Relaxed structures: GaTe

In a sheet of GaTe, every Te atom was replaced by S or Se. Each began in the structure of GaTe, and the atoms and the in-plane lattice relaxed within its symmetry.

A sheet of GaSe, relaxed in PBE (GPAW):
12
Lattice="11.3979 0.0193 0 -0.656 3.7917 0 0 0 18.1647" pbc="T T F"
Se 4.785 2.78 6.426
Se 1.733 0.3 7.231
Se 8.448 1.462 7.347
Ga 4.146 0.717 7.698
Ga 6.674 3.107 8.012
Ga 0.848 2.099 8.758
Ga 9.894 1.712 9.407
Ga 4.068 0.704 10.152
Ga 6.596 3.094 10.467
Se 2.294 2.349 10.818
Se 9.009 3.511 10.933
Se 5.957 1.031 11.738
